Relaxed structures: CaAg2GeO4

In CaAg2GeO4, one O atom in 16 was replaced by N or P. All runs used one cell of 32 atoms, in which the atoms and the lattice relaxed.

N substituting for O in CaAg2GeO4 (I-42m), 1 in 16, spin-polarized, relaxed in PBEsol (VASP):
32
Lattice="4.9121 -4.9121 0.0489 4.9521 4.9521 0 -4.8824 -0.0697 9.7432" pbc="T T T"
Ge 0.046 -0.046 0.147
O 5.944 -0.992 0.89
O 3.899 1.054 0.884
O 3.883 -3.883 1.098
O 1.071 -1.071 1.167
Ag 5.163 -2.406 2.472
Ag 7.358 -0.211 2.472
Ag 2.547 0.235 2.491
Ag 4.717 2.406 2.491
O 3.528 -1.403 3.827
O 6.355 1.424 3.827
O 1.452 1.501 4.045
O 3.451 3.5 4.045
Ca 0.161 -0.161 4.699
Ge 2.548 -2.548 4.781
Ca 4.912 0.04 4.918
Ge 2.45 2.502 5.114
N -1.273 1.273 5.719
O 1.504 -1.504 5.801
O 3.516 1.436 6.035
O 1.391 3.561 6.101
Ag -2.456 0.414 7.17
Ag -0.414 2.456 7.17
Ag 0.25 -2.507 7.385
Ag 2.507 -0.25 7.385
O -1.028 -1.096 8.673
O 1.096 1.028 8.673
O 1.123 -4.048 8.901
O 4.048 -1.123 8.901
Ge 0.039 -0.039 9.608
Ca 2.501 -2.501 9.769
Ca 2.536 2.416 9.754

P substituting for O in CaAg2GeO4 (I-42m), 1 in 16, spin-polarized, relaxed in PBEsol (VASP):
32
Lattice="4.8914 -4.8914 0.0322 4.9886 4.9886 0 -4.9076 -0.081 9.863" pbc="T T T"
Ca 2.425 -2.425 0.122
Ge -0.029 0.029 0.266
O 3.784 1.204 0.73
O 5.843 -0.854 0.953
O 3.811 -3.811 1.262
O 0.987 -0.987 1.345
Ag 2.976 0.033 2.364
Ag 4.956 2.013 2.364
Ag 5.115 -2.257 2.579
Ag 7.245 -0.126 2.579
O 3.43 -1.324 3.962
Ca 0.471 -0.471 3.966
O 1.524 1.484 3.959
O 6.312 1.558 3.962
O 3.504 3.465 3.959
Ge 2.541 -2.541 4.942
Ca 4.898 0.091 5.024
Ge 2.471 2.517 5.058
O 1.434 -1.434 5.814
P -0.933 0.933 5.944
O 3.499 1.49 6.073
O 1.418 3.571 6.077
Ag 0.16 -2.393 7.378
Ag 2.393 -0.16 7.378
Ag -2.592 0.304 7.447
Ag -0.304 2.592 7.447
O -1.084 -1.11 8.846
O 1.11 1.084 8.846
O 0.961 -3.954 9.096
O 3.954 -0.961 9.096
Ge -0.032 0.032 9.687
Ca 2.323 -2.323 9.798
